Sc3Bi2AgSe8 (R3m)

This crystal was modelled from Sc5AgSe8 (F-43m) by replacing 40% of the Sc by Al in an ordered pattern, then replacing Al by Bi.

We optimised the atoms and lattice with plane-wave HSE06 in our DFT code, keeping the symmetry. For comparison we relaxed it with r2SCAN (our DFT code) and r2SCAN+D3(BJ)-ATM+SOC (our DFT code).

Computing times, on virtual CPUs of a shared Intel Xeon server
Method | k-points | One run
HSE06 (our DFT code) | 2×2×2 | 73 s on 2 CPUs
r2SCAN (our DFT code) | 4×4×4 | 2.7 min on 1 CPU
r2SCAN+D3(BJ)-ATM+SOC (our DFT code) | 4×4×4 | 2.3 min on 4 CPUs
DD-RSH-CAM+SOC (our DFT code) | 3×3×3 | 5.5 min on 12 CPUs
One run is the wall time to compute the 14-atom cell from scratch, at fixed geometry with those k-points, plus any analysis of its bands, orbitals and charges, which differs between methods. One run of DD-RSH-CAM+SOC (our DFT code) leaves out the run for its permittivity. Semilocal runs correct the energies, forces and stresses of HSE06 (our DFT code) for a coarse k-mesh, and a single run's time leaves them out.

The HSE06 k-mesh is coarse, which can put its gap about 0.05 eV off.

The crystal is trigonal (R3m). Its primitive cell in POSCAR format:
Sc3Bi2AgSe8
1.0
0 5.6524 5.6524
5.6524 0 5.6524
5.9237 5.9237 -0.2713
Bi Sc Se Ag
2 3 8 1
Direct
0.7488 0.7488 0.7536
0.3623 0.3623 0.9132
0.3706 0.8889 0.37
0.3706 0.3706 0.37
0.8889 0.3706 0.37
0.6239 0.1599 0.5923
0.6039 0.6039 0.1884
0.6239 0.6239 0.5923
0.1599 0.6239 0.5923
0.1215 0.605 0.152
0.1376 0.1376 0.5872
0.1215 0.1215 0.152
0.605 0.1215 0.152
0.0116 0.0116 0.9652

Sc has 6 Se at 2.69 to 2.76 Å; Ag has 4 Se at 2.64 to 2.72 Å.

Property | HSE06 | r2SCAN | r2SCAN+D3(BJ)-ATM+SOC
Band gap (eV) | 1.72 | 1.45 | 0.88
Formation energy (eV/atom) | −1.192 | −1.200 | −1.163
Volume per atom (Å³) | 27.66 | 27.58 | 27.25
Harmonic-mean electron mass (m_e) | n/a | n/a | 0.594
Harmonic-mean hole mass (m_e) | n/a | 0.67 | 0.49
Highest TO phonon at Γ (cm⁻¹) | 288 | 284 | n/a

In HSE06 the gap is indirect. Local-orbital PBEsol in the program CP2K disagrees on the harmonic-mean electron mass, giving 0.863 m_e.

At 0 K, HSE06 finds no imaginary vibration at the zone centre.